Relaxed structures: Al5P2As2Sb

In Al5P2As2Sb, one P atom in 10 (site 1 of 2) was replaced by Ge or Te. All runs used one cell of 50 atoms, in which the atoms and the lattice relaxed.

Al5P2As2Sb (Cm), relaxed in r2SCAN:
{"group": "Cm", "cell": {"a": 13.341, "b": 4.025, "c": 9.864, "beta": 119.5}, "sites": [["Al", "2a", 0.1024, 0.5, 0.423], ["Al", "2a", 0.1977, 0, 0.797], ["Al", "2a", 0.3175, 0.5, 0.2099], ["Al", "2a", 0.3913, 0, 0.5883], ["Al", "2a", 0.4909, 0.5, 0.9809], ["As", "2a", 0.2967, 0.5, 0.9472], ["As", "2a", 0.4938, 0.5, 0.7346], ["P", "2a", 0.2007, 0, 0.5574], ["P", "2a", 0.4048, 0, 0.355], ["Sb", "2a", 0.1041, 0.5, 0.1567]]}

Al5P2As2Sb (Cm), relaxed in r2SCAN+D3(BJ)-ATM:
{"group": "Cm", "cell": {"a": 13.293, "b": 4.011, "c": 9.829, "beta": 119.5}, "sites": [["Al", "2a", 0.0092, 0, 0.0193], ["Al", "2a", 0.1088, 0.5, 0.4118], ["Al", "2a", 0.1824, 0, 0.79], ["Al", "2a", 0.3023, 0.5, 0.2029], ["Al", "2a", 0.3976, 0, 0.5768], ["As", "2a", 0.0062, 0, 0.2656], ["As", "2a", 0.2034, 0, 0.0528], ["P", "2a", 0.0952, 0.5, 0.645], ["P", "2a", 0.2993, 0.5, 0.4426], ["Sb", "2a", 0.3958, 0, 0.8432]]}

Ge substituting for P (site 1 of 2) in Al5P2As2Sb (Cm), 1 in 10, relaxed in r2SCAN:
50
Lattice="4.8589 0 -8.6497 -8.5459 0 -8.6739 -6.7024 9.9843 -0.0121" pbc="T T T"
Al -3.643 0 -17.136
As -7.909 5.991 -16.876
Al -7.321 7.988 -15.558
Al -7.332 4 -15.548
As -4.889 0 -15.038
As -4.908 4.004 -15.032
Al -4.237 2.007 -13.766
Al -4.233 5.998 -13.752
Al -10.94 7.978 -13.778
P -1.858 2.012 -13.507
P -8.56 7.972 -13.519
Al -1.165 0 -12.361
Al -7.851 5.996 -12.345
P -5.549 1.985 -11.751
Ge 1.164 0 -11.732
P -5.545 5.957 -11.744
Al -5.093 0 -10.473
Al 1.601 2.027 -10.46
Al -5.09 3.974 -10.49
Al -5.102 7.958 -10.472
Sb -9.186 5.989 -10.056
Sb -2.498 0 -10.05
Sb -2.483 3.995 -10.043
Sb -2.489 7.967 -10.029
Al -1.79 1.995 -8.471
Al -8.488 4.001 -8.466
Al -1.785 5.984 -8.454
Al -8.492 7.989 -8.483
As -6.082 0 -8.21
As 0.631 2.018 -8.181
As -6.066 3.994 -8.214
As -6.071 7.967 -8.193
Al 1.24 0 -6.904
Al -5.477 1.996 -6.896
Al -5.489 5.984 -6.886
As -3.048 2.001 -6.39
As -3.065 5.98 -6.371
As -9.75 7.983 -6.402
Al -2.356 0 -5.101
Al -2.389 3.986 -5.09
P 0.047 0 -4.853
P 0.01 3.996 -4.817
P -6.693 5.988 -4.829
Al 0.686 1.99 -3.665
Al -6.007 3.988 -3.684
Al -6.016 7.994 -3.678
P -3.702 4.027 -3.082
P -3.706 7.999 -3.089
Al -3.247 6.01 -1.829
Sb -0.646 2.017 -1.367

Ge substituting for P (site 1 of 2) in Al5P2As2Sb (Cm), 1 in 10, relaxed in PBEsol:
50
Lattice="4.8512 0 -8.6353 -8.5334 0 -8.6601 -6.6923 9.9639 -0.0124" pbc="T T T"
Al -3.643 0 -17.112
As -7.896 5.979 -16.85
Al -7.325 3.994 -15.518
Al -7.312 7.973 -15.531
As -4.883 0 -15.01
As -4.906 3.998 -15.003
Al -10.923 7.96 -13.752
Al -4.23 2.004 -13.739
Al -4.223 5.987 -13.725
P -1.858 2.009 -13.484
P -8.55 7.955 -13.497
Al -1.163 0 -12.351
Al -7.835 5.985 -12.328
Ge 1.164 0 -11.712
P -5.54 1.978 -11.732
P -5.536 5.942 -11.724
Al -5.086 0 -10.456
Al -5.085 3.962 -10.476
Al -5.098 7.935 -10.456
Al 1.595 2.029 -10.444
Sb -2.492 0 -10.041
Sb -2.48 3.988 -10.032
Sb -9.172 5.975 -10.045
Sb -2.488 7.948 -10.017
Al -1.791 1.991 -8.459
Al -8.477 3.993 -8.451
Al -8.483 7.973 -8.471
Al -1.785 5.971 -8.438
As -6.074 0 -8.198
As 0.63 2.015 -8.168
As -6.054 3.985 -8.202
As -6.062 7.949 -8.181
Al 1.241 0 -6.894
Al -5.471 1.991 -6.883
Al -5.484 5.97 -6.871
As -3.046 1.995 -6.374
As -3.065 5.966 -6.355
As -9.738 7.969 -6.387
Al -2.342 0 -5.091
Al -2.381 3.977 -5.077
P 0.051 0 -4.847
P 0.009 3.989 -4.805
P -6.683 5.975 -4.818
Al 0.688 1.986 -3.662
Al -5.994 3.979 -3.681
Al -6.004 7.978 -3.674
P -3.695 4.022 -3.077
P -3.699 7.986 -3.084
Al -3.243 6.002 -1.828
Sb -0.647 2.016 -1.37

Ge substituting for P (site 1 of 2) in Al5P2As2Sb (Cm), 1 in 10, relaxed in r2SCAN+D3(BJ)-ATM:
50
Lattice="4.8421 0 -8.6184 -8.5156 0 -8.6422 -6.6788 9.9473 -0.0119" pbc="T T T"
Al -3.63 0 -17.074
As -7.88 5.969 -16.814
Al -7.305 3.986 -15.491
Al -7.294 7.959 -15.502
As -4.872 0 -14.983
As -4.891 3.989 -14.977
Al -4.222 1.999 -13.715
Al -4.217 5.976 -13.701
Al -10.901 7.948 -13.726
P -1.851 2.005 -13.458
P -8.53 7.942 -13.47
Al -1.16 0 -12.318
Al -7.823 5.975 -12.301
Ge 1.161 0 -11.688
P -5.53 1.977 -11.708
P -5.525 5.934 -11.701
Al -5.072 3.959 -10.452
Al -5.075 0 -10.434
Al 1.595 2.02 -10.422
Al -5.084 7.927 -10.434
Sb -2.489 0 -10.015
Sb -2.474 3.98 -10.008
Sb -9.153 5.967 -10.02
Sb -2.481 7.937 -9.994
Al -8.462 7.96 -8.451
Al -1.783 1.987 -8.44
Al -8.457 3.986 -8.434
Al -1.778 5.961 -8.423
As -6.06 0 -8.18
As 0.63 2.01 -8.151
As -6.043 3.979 -8.184
As -6.049 7.937 -8.163
Al 1.238 0 -6.88
Al -5.457 1.988 -6.871
Al -5.469 5.961 -6.86
As -3.037 1.994 -6.366
As -9.716 7.954 -6.378
As -3.054 5.958 -6.346
Al -2.346 0 -5.082
Al -2.38 3.971 -5.071
P 0.047 0 -4.837
P 0.009 3.982 -4.799
P -6.669 5.966 -4.811
Al 0.684 1.983 -3.653
Al -5.986 3.973 -3.671
Al -5.995 7.965 -3.665
P -3.689 4.013 -3.071
P -3.693 7.97 -3.077
Al -3.236 5.989 -1.822
Sb -0.644 2.01 -1.363

Te substituting for P (site 1 of 2) in Al5P2As2Sb (Cm), 1 in 10, relaxed in r2SCAN:
50
Lattice="4.8727 0 -8.6134 -8.5067 0 -8.6018 -6.6897 10.128 0.0058" pbc="T T T"
Al -3.614 0 -17.042
As -7.85 6.078 -16.753
Al -7.283 8.108 -15.477
Al -7.268 4.079 -15.438
As -4.828 0 -14.927
As -4.848 4.059 -14.935
Al -4.207 2.04 -13.68
Al -4.174 6.064 -13.671
Al -10.897 8.088 -13.675
P -1.813 2.056 -13.428
P -8.477 4.059 -13.388
P -8.503 8.072 -13.422
Al -1.393 0 -12.304
Al -7.826 6.072 -12.239
P -5.505 2.011 -11.666
P -5.509 6.011 -11.672
Te 1.199 0 -11.642
Al -5.072 0 -10.416
Al -5.049 4.009 -10.414
Al 1.716 2.29 -10.268
Al -4.974 7.838 -10.262
Sb -2.452 4.066 -9.963
Sb -9.142 6.062 -9.957
Sb -2.483 0 -9.92
Sb -9.087 2.038 -9.94
Sb -2.397 8.09 -9.946
Al -1.791 2.054 -8.466
Al -8.481 8.074 -8.461
Al -8.459 4.063 -8.425
Al -1.769 6.065 -8.431
As -6.057 0 -8.15
As 0.632 2.051 -8.1
As -6.033 4.05 -8.145
As -6.058 8.077 -8.094
Al 1.28 0 -6.877
Al -5.466 2.02 -6.869
Al -5.451 6.049 -6.83
As -3.033 2.059 -6.351
As -3.031 6.069 -6.327
As -9.723 8.069 -6.345
Al -2.231 0 -5.309
Al -2.358 4.064 -5.063
P 0.087 0 -4.815
P -6.66 6.069 -4.78
Al 0.697 2.038 -3.658
Al -5.993 8.09 -3.652
Al -6.01 4.056 -3.631
P -3.692 4.117 -3.065
P -3.688 8.117 -3.058
Al -3.232 6.119 -1.807

Te substituting for P (site 1 of 2) in Al5P2As2Sb (Cm), 1 in 10, relaxed in PBEsol:
50
Lattice="4.8632 0 -8.5963 -8.488 0 -8.5835 -6.6756 10.1125 0.0064" pbc="T T T"
Al -3.61 0 -17.003
As -7.831 6.067 -16.72
Al -7.253 4.072 -15.406
Al -7.268 8.096 -15.447
As -4.816 0 -14.885
As -4.838 4.052 -14.898
Al -4.191 2.039 -13.646
Al -4.159 6.054 -13.638
Al -10.867 8.074 -13.639
P -1.805 2.054 -13.401
P -8.456 4.054 -13.359
P -8.481 8.058 -13.395
Al -1.385 0 -12.281
Al -7.807 6.064 -12.218
P -5.496 5.999 -11.651
Te 1.202 0 -11.615
P -5.491 2.007 -11.641
Al -5.064 0 -10.398
Al -5.043 4.003 -10.396
Al 1.713 2.289 -10.248
Al -4.962 7.823 -10.241
Sb -2.479 0 -9.9
Sb -9.062 2.033 -9.925
Sb -2.449 4.063 -9.949
Sb -9.125 6.049 -9.943
Sb -2.386 8.08 -9.932
Al -1.794 2.054 -8.448
Al -8.444 4.056 -8.406
Al -1.768 6.057 -8.412
Al -8.47 8.058 -8.441
As -6.044 0 -8.135
As 0.628 2.045 -8.081
As -6.018 4.045 -8.13
As -6.048 8.067 -8.075
Al 1.28 0 -6.862
Al -5.456 2.017 -6.857
Al -5.44 6.041 -6.817
As -3.031 2.059 -6.331
As -3.026 6.061 -6.309
As -9.706 8.053 -6.325
Al -2.223 0 -5.297
Al -2.347 4.058 -5.048
P 0.091 0 -4.804
P -6.643 6.058 -4.769
Al 0.699 2.035 -3.658
Al -5.976 8.077 -3.652
Al -5.994 4.048 -3.628
P -3.684 4.113 -3.061
P -3.679 8.105 -3.051
Al -3.23 6.11 -1.806

Te substituting for P (site 1 of 2) in Al5P2As2Sb (Cm), 1 in 10, relaxed in r2SCAN+D3(BJ)-ATM:
50
Lattice="4.8554 0 -8.582 -8.4753 0 -8.5698 -6.6654 10.0916 0.0061" pbc="T T T"
Al -3.6 0 -16.978
As -7.82 6.056 -16.691
Al -7.241 4.064 -15.382
Al -7.255 8.078 -15.421
As -4.81 0 -14.869
As -4.83 4.044 -14.878
Al -4.191 2.033 -13.629
Al -4.158 6.042 -13.619
Al -10.856 8.058 -13.623
P -1.806 2.049 -13.379
P -8.471 8.042 -13.373
P -8.446 4.045 -13.339
Al -1.387 0 -12.26
Al -7.798 6.051 -12.195
Te 1.195 0 -11.598
P -5.485 2.004 -11.622
P -5.489 5.989 -11.63
Al -5.054 0 -10.378
Al -5.032 3.995 -10.376
Al 1.71 2.282 -10.231
Al -4.956 7.81 -10.224
Sb -2.474 0 -9.884
Sb -9.052 2.03 -9.905
Sb -2.444 4.052 -9.928
Sb -9.109 6.039 -9.922
Sb -2.387 8.062 -9.911
Al -1.785 2.047 -8.434
Al -8.428 4.048 -8.393
Al -1.762 6.043 -8.399
Al -8.451 8.044 -8.428
As -6.033 0 -8.12
As 0.63 2.042 -8.069
As -6.01 4.036 -8.115
As -6.035 8.049 -8.063
Al 1.277 0 -6.852
Al -5.445 2.013 -6.845
Al -5.431 6.028 -6.806
As -3.023 2.052 -6.326
As -3.02 6.048 -6.303
As -9.688 8.04 -6.319
Al -2.223 0 -5.288
Al -2.348 4.049 -5.044
P 0.087 0 -4.797
P -6.636 6.047 -4.763
Al 0.695 2.031 -3.646
Al -5.988 4.041 -3.619
Al -5.971 8.061 -3.64
P -3.679 4.103 -3.054
P -3.675 8.088 -3.046
Al -3.222 6.097 -1.8
